Relaxed structures: WMoTe4

Biaxial strain was applied to WMoTe4 in the (001) plane. Positive strain is tensile. Indices refer to the conventional cell of the ordered crystal (Pm). The atoms and the rest of the lattice relaxed, so that the only stress is the imposed one.

WMoTe4 (Pm), relaxed in PBE+D3(BJ) (GPAW):
{"group": "Pm", "cell": {"a": 6.295, "b": 3.476, "c": 13.308, "beta": 90.27}, "sites": [["Mo", "1a", 0.0338, 0, 0.0148], ["Mo", "1b", 0.3964, 0.5, 0.0003], ["Te", "1a", 0.2113, 0, 0.4002], ["Te", "1a", 0.2927, 0, 0.8534], ["Te", "1a", 0.6444, 0, 0.1137], ["Te", "1a", 0.862, 0, 0.6644], ["Te", "1b", 0.1417, 0.5, 0.1619], ["Te", "1b", 0.3587, 0.5, 0.6147], ["Te", "1b", 0.7037, 0.5, 0.351], ["Te", "1b", 0.7856, 0.5, 0.9008], ["W", "1a", 0.6066, 0, 0.4997], ["W", "1b", 0.9632, 0.5, 0.5156]]}

WMoTe4 (Pm), +1% biaxial strain in the (001) plane, relaxed in PBE+D3(BJ) (GPAW):
{"group": "Pm", "cell": {"a": 6.358, "b": 3.51, "c": 13.167, "beta": 90.25}, "sites": [["Mo", "1a", 0.0335, 0, 0.0148], ["Mo", "1b", 0.3966, 0.5, 0.0004], ["Te", "1a", 0.211, 0, 0.4005], ["Te", "1a", 0.293, 0, 0.853], ["Te", "1a", 0.6441, 0, 0.1133], ["Te", "1a", 0.8628, 0, 0.6649], ["Te", "1b", 0.1413, 0.5, 0.1624], ["Te", "1b", 0.359, 0.5, 0.6143], ["Te", "1b", 0.7031, 0.5, 0.3504], ["Te", "1b", 0.7858, 0.5, 0.9012], ["W", "1a", 0.6068, 0, 0.4998], ["W", "1b", 0.963, 0.5, 0.5154]]}

WMoTe4 (Pm), +2% biaxial strain in the (001) plane, relaxed in PBE+D3(BJ) (GPAW):
{"group": "Pm", "cell": {"a": 6.423, "b": 3.545, "c": 13.066, "beta": 93.38}, "sites": [["Mo", "1a", 0.0673, 0, 0.014], ["Mo", "1b", 0.4301, 0.5, 0.001], ["Te", "1a", 0.1645, 0, 0.4013], ["Te", "1a", 0.3098, 0, 0.8528], ["Te", "1a", 0.6904, 0, 0.1133], ["Te", "1a", 0.8469, 0, 0.6654], ["Te", "1b", 0.1877, 0.5, 0.1622], ["Te", "1b", 0.3381, 0.5, 0.6139], ["Te", "1b", 0.6555, 0.5, 0.3498], ["Te", "1b", 0.807, 0.5, 0.9016], ["W", "1a", 0.5724, 0, 0.4995], ["W", "1b", 0.9302, 0.5, 0.5157]]}

WMoTe4 (Pm), +3% biaxial strain in the (001) plane, relaxed in PBE+D3(BJ) (GPAW):
{"group": "Pm", "cell": {"a": 6.486, "b": 3.58, "c": 12.98, "beta": 93.29}, "sites": [["Mo", "1a", 0.0677, 0, 0.014], ["Mo", "1b", 0.4314, 0.5, 0.0011], ["Te", "1a", 0.1639, 0, 0.4017], ["Te", "1a", 0.3116, 0, 0.8531], ["Te", "1a", 0.6905, 0, 0.1128], ["Te", "1a", 0.8465, 0, 0.6653], ["Te", "1b", 0.1876, 0.5, 0.162], ["Te", "1b", 0.337, 0.5, 0.6134], ["Te", "1b", 0.6543, 0.5, 0.3498], ["Te", "1b", 0.8086, 0.5, 0.9022], ["W", "1a", 0.5716, 0, 0.4997], ["W", "1b", 0.9292, 0.5, 0.5155]]}

WMoTe4 (Pm), +3% biaxial strain in the (001) plane, other dimensions held, relaxed in PBE+D3(BJ) (GPAW):
{"group": "Pm", "cell": {"a": 6.484, "b": 3.58, "c": 13.307, "beta": 90.31}, "sites": [["Mo", "1a", 0.0678, 0, 0.0146], ["Mo", "1b", 0.4308, 0.5, 0.0006], ["Te", "1a", 0.1756, 0, 0.4036], ["Te", "1a", 0.3251, 0, 0.8559], ["Te", "1a", 0.678, 0, 0.1106], ["Te", "1a", 0.8322, 0, 0.6616], ["Te", "1b", 0.1736, 0.5, 0.1592], ["Te", "1b", 0.3258, 0.5, 0.6115], ["Te", "1b", 0.6691, 0.5, 0.3534], ["Te", "1b", 0.8207, 0.5, 0.9045], ["W", "1a", 0.5733, 0, 0.5001], ["W", "1b", 0.928, 0.5, 0.515]]}
